Relaxed structures: BaCaMg2Bi4

In BaCaMg2Bi4, every Mg atom was replaced by Li, Cd or In. Each began in the structure of BaCaMg2Bi4, and the atoms and the lattice relaxed within its symmetry.

BaCaMg2Bi4 (Imma), relaxed in r2SCAN (VASP):
{"group": "Imma", "cell": {"a": 6.544, "b": 6.596, "c": 24.184}, "sites": [["Ba", "4e", 0, 0.25, 0.3637], ["Bi", "4e", 0, 0.25, 0.0759], ["Bi", "4e", 0, 0.25, 0.5764], ["Bi", "8g", 0.25, 0.0107, 0.75], ["Ca", "4e", 0, 0.25, 0.8569], ["Mg", "8f", 0.2499, 0, 0.5]]}

BaCaMg2Bi4 (Imma), relaxed in PBEsol (VASP):
{"group": "Imma", "cell": {"a": 6.493, "b": 6.531, "c": 23.513}, "sites": [["Ba", "4e", 0, 0.25, 0.6347], ["Bi", "4e", 0, 0.25, 0.4196], ["Bi", "4e", 0, 0.25, 0.9202], ["Bi", "8g", 0.25, 0.0065, 0.25], ["Ca", "4e", 0, 0.25, 0.141], ["Mg", "8f", 0.25, 0, 0.5]]}

BaCaLi2Bi4 (Imma), unstable to distortion according to a learned potential, relaxed in PBEsol (VASP):
{"group": "Imma", "cell": {"a": 6.643, "b": 6.644, "c": 20.817}, "sites": [["Ba", "4e", 0, 0.25, 0.1239], ["Bi", "4e", 0, 0.25, 0.4196], ["Bi", "4e", 0, 0.25, 0.9263], ["Bi", "8g", 0.25, 0.023, 0.75], ["Ca", "4e", 0, 0.25, 0.6209], ["Li", "8f", 0.2419, 0, 0.5]]}

BaCaCd2Bi4 (Imma), relaxed in PBEsol (VASP):
{"group": "Imma", "cell": {"a": 6.589, "b": 6.601, "c": 22.13}, "sites": [["Ba", "4e", 0, 0.25, 0.6203], ["Bi", "4e", 0, 0.25, 0.3401], ["Bi", "4e", 0, 0.25, 0.8386], ["Bi", "8f", 0.2385, 0, 0], ["Ca", "4e", 0, 0.25, 0.1167], ["Cd", "8g", 0.25, 0.0042, 0.25]]}

BaCaIn2Bi4 (Imma), relaxed in PBEsol (VASP):
{"group": "Imma", "cell": {"a": 6.985, "b": 7.011, "c": 20.002}, "sites": [["Ba", "4e", 0, 0.25, 0.6254], ["Bi", "4e", 0, 0.25, 0.3616], ["Bi", "4e", 0, 0.25, 0.8373], ["Bi", "8f", 0.2272, 0, 0], ["Ca", "4e", 0, 0.25, 0.119], ["In", "8g", 0.25, 0.0301, 0.25]]}

BaCaIn2Bi4 (Imma), held on the lattice of BaCaMg2Bi4, relaxed in r2SCAN (VASP):
{"group": "Imma", "cell": {"a": 6.545, "b": 6.553, "c": 24.275}, "sites": [["Ba", "4e", 0, 0.25, 0.6389], ["Bi", "4e", 0, 0.25, 0.4195], ["Bi", "4e", 0, 0.25, 0.8996], ["Bi", "8g", 0.25, 0.0092, 0.25], ["Ca", "4e", 0, 0.25, 0.1469], ["In", "8f", 0.227, 0, 0]]}

BaCaIn2Bi4 (Imma), held on the lattice of BaCaMg2Bi4, relaxed in PBEsol (VASP):
{"group": "Imma", "cell": {"a": 6.491, "b": 6.501, "c": 23.623}, "sites": [["Ba", "4e", 0, 0.25, 0.635], ["Bi", "4e", 0, 0.25, 0.4119], ["Bi", "4e", 0, 0.25, 0.8938], ["Bi", "8g", 0.25, 0.0051, 0.25], ["Ca", "4e", 0, 0.25, 0.1414], ["In", "8f", 0.2305, 0, 0]]}
